Relaxed structures: Bi

Films of Bi with (0001) faces were cut to different thicknesses. Each has the bulk's composition, and bare surfaces. The in-plane lattice was held at the bulk's, and all atoms relaxed.

The (0001) surface of Bi (R-3m), 3.9 Å film, relaxed in PBEsol (VASP):
2
Lattice="4.5263 0 0 -2.2632 3.9199 0 0 0 14.6286" pbc="T T F"
Bi 2.263 1.307 6.505
Bi 0 0 8.123

The (0001) surface of Bi (R-3m), 7.8 Å film, relaxed in PBEsol (VASP):
4
Lattice="4.5263 0 0 -2.2632 3.9199 0 0 0 18.5096" pbc="T T F"
Bi 2.263 1.307 6.474
Bi 0 0 8.077
Bi 0 2.613 10.433
Bi 2.263 1.307 12.035

The (0001) surface of Bi (R-3m), 11.6 Å film, relaxed in PBEsol (VASP):
6
Lattice="4.5263 0 0 -2.2632 3.9199 0 0 0 22.3906" pbc="T T F"
Bi 2.263 1.307 6.464
Bi 0 0 8.071
Bi 0 2.613 10.395
Bi 2.263 1.307 11.996
Bi 0 0 14.32
Bi 0 2.613 15.927

The (0001) surface of Bi (R-3m), 15.5 Å film, relaxed in PBEsol (VASP):
8
Lattice="4.5263 0 0 -2.2632 3.9199 0 0 0 26.2715" pbc="T T F"
Bi 2.263 1.307 6.44
Bi 0 0 8.049
Bi 0 2.613 10.377
Bi 2.263 1.307 11.988
Bi 0 0 14.283
Bi 0 2.613 15.895
Bi 2.263 1.307 18.223
Bi 0 0 19.831
